Crystal record: Cs4H3F (I4/mmm)

This crystal was modelled from K4H3F (I4/mmm) by replacing K by Cs.

We optimised the atoms and lattice with plane-wave r2SCAN, keeping the symmetry. We then ran the hybrid DD-r2SCANH+SOC on the result. For comparison we relaxed it with the hybrid HSE06 and PBEsol.

Computing times, on virtual CPUs of a shared AMD EPYC server
Method | k-points | One run
r2SCAN | 10×10×10 | 97 s on 1 CPU
PBEsol | 10×10×10 | 64 s on 1 CPU
r2SCAN+SOC | 10×10×10 | 85 s on 2 CPUs
DD-r2SCANH+SOC | 5×5×5 | 2.7 min on 12 CPUs
HSE06 | 10×10×10 | 35 s on 16 CPUs
One run is the wall time to compute the 8-atom cell from scratch, at fixed geometry with those k-points, plus any analysis of its bands, orbitals and charges, which differs between methods. One run of DD-r2SCANH+SOC leaves out the run for its permittivity.

DD-r2SCANH is a dielectric-dependent global hybrid on r2SCAN, whose share of exact exchange is 1/ε∞. By the cell's electronic permittivity in r2SCAN, 1/ε∞ is 36.5%.

Property | r2SCAN | HSE06 | PBEsol | DD-r2SCANH+SOC
Band gap (eV) | 2.78 | 3.40 | 2.18 | 4.94
Formation energy (eV/atom) | −0.908 | −0.810 | −0.814 | n/a
Volume per atom (Å³) | 30.67 | 31.23 | 29.18 | n/a
Bulk modulus (GPa) | n/a | n/a | 13 | n/a
Harmonic-mean electron mass (m_e) | 0.553 | 0.543 | 0.520 | n/a
Harmonic-mean hole mass (m_e) | 0.72 | 0.70 | 0.60 | n/a
Shear modulus (GPa) | n/a | n/a | 8 | n/a
Debye temperature from elasticity (K) | n/a | n/a | 155 | n/a
Highest TO phonon at Γ (cm⁻¹) | 587 | 566 | 592 | n/a

In r2SCAN the gap is direct; the valence edge is mainly H s.

At 0 K, r2SCAN finds no imaginary vibration at the zone centre, though the machine-learned potential SevenNet-0 finds it unstable, with imaginary vibration at the zone centre (down to 47i cm⁻¹).

The crystal is tetragonal (I4/mmm). Its primitive cell in fractional coordinates:
a, b, c = 7.674, 7.674, 7.674 Å; α, β, γ = 131.9°, 131.9°, 70.39°
H 0 0 0
H 0.75 0.25 0.5
H 0.25 0.75 0.5
F 0.5 0.5 0
Cs 0.5 0 0.5
Cs 0 0.5 0.5
Cs 0.2627 0.2627 0
Cs 0.7373 0.7373 0